Relaxed structures: In3GaTe4

In In3GaTe4, every Te atom was replaced by P, S or Se. Each began in the structure of In3GaTe4, and the atoms and the lattice relaxed within its symmetry.

In3GaTe4 (I-42m), relaxed in PBEsol (VASP):
{"group": "I-42m", "cell": {"a": 8.264, "c": 6.907}, "sites": [["Ga", "2a", 0, 0, 0], ["In", "2b", 0, 0, 0.5], ["In", "4c", 0, 0.5, 0], ["Te", "8i", 0.1826, 0.1826, 0.2331]]}

In3GaTe4 (I-42m), relaxed in PBE (SIESTA):
{"group": "I-42m", "cell": {"a": 8.559, "c": 7.081}, "sites": [["Ga", "2a", 0, 0, 0], ["In", "2b", 0, 0, 0.5], ["In", "4c", 0, 0.5, 0], ["Te", "8i", 0.1783, 0.1783, 0.233]]}

In3GaP4 (I-43m), unstable to distortion according to a learned potential, relaxed in PBEsol (VASP):
{"group": "I-43m", "cell": {"a": 6.758}, "sites": [["Ga", "2a", 0, 0, 0], ["In", "6b", 0, 0, 0.5], ["P", "8c", 0.2027, 0.2027, 0.2027]]}

In3GaP4 (started in I-43m), unstable to distortion according to a learned potential, relaxed in PBE (SIESTA):
{"group": "I-42m", "cell": {"a": 6.926, "c": 6.93}, "sites": [["Ga", "2a", 0, 0, 0], ["In", "2b", 0, 0, 0.5], ["In", "4c", 0, 0.5, 0], ["P", "8i", 0.201, 0.201, 0.2009]]}

In3GaS4 (I-42m), unstable to distortion according to a learned potential, relaxed in PBE (SIESTA):
{"group": "I-42m", "cell": {"a": 7.894, "c": 6.48}, "sites": [["Ga", "2a", 0, 0, 0], ["In", "2b", 0, 0, 0.5], ["In", "4c", 0, 0.5, 0], ["S", "8i", 0.1633, 0.1633, 0.2285]]}

In3GaSe4 (I-42m), unstable to distortion according to a learned potential, relaxed in PBE (SIESTA):
{"group": "I-42m", "cell": {"a": 8.176, "c": 6.708}, "sites": [["Ga", "2a", 0, 0, 0], ["In", "2b", 0, 0, 0.5], ["In", "4c", 0, 0.5, 0], ["Se", "8i", 0.169, 0.169, 0.2307]]}

In3GaSe4 (I-42m), held on the lattice of In3GaTe4, relaxed in PBEsol (VASP):
{"group": "I-42m", "cell": {"a": 8.284, "c": 6.888}, "sites": [["Ga", "2a", 0, 0, 0], ["In", "2b", 0, 0, 0.5], ["In", "4c", 0, 0.5, 0], ["Se", "8i", 0.1615, 0.1615, 0.2303]]}

In3GaSe4 (I-42m), held on the lattice of In3GaTe4, relaxed in PBE (SIESTA):
{"group": "I-42m", "cell": {"a": 8.561, "c": 7.079}, "sites": [["Ga", "2a", 0, 0, 0], ["In", "2b", 0, 0, 0.5], ["In", "4c", 0, 0.5, 0], ["Se", "8i", 0.1586, 0.1586, 0.231]]}
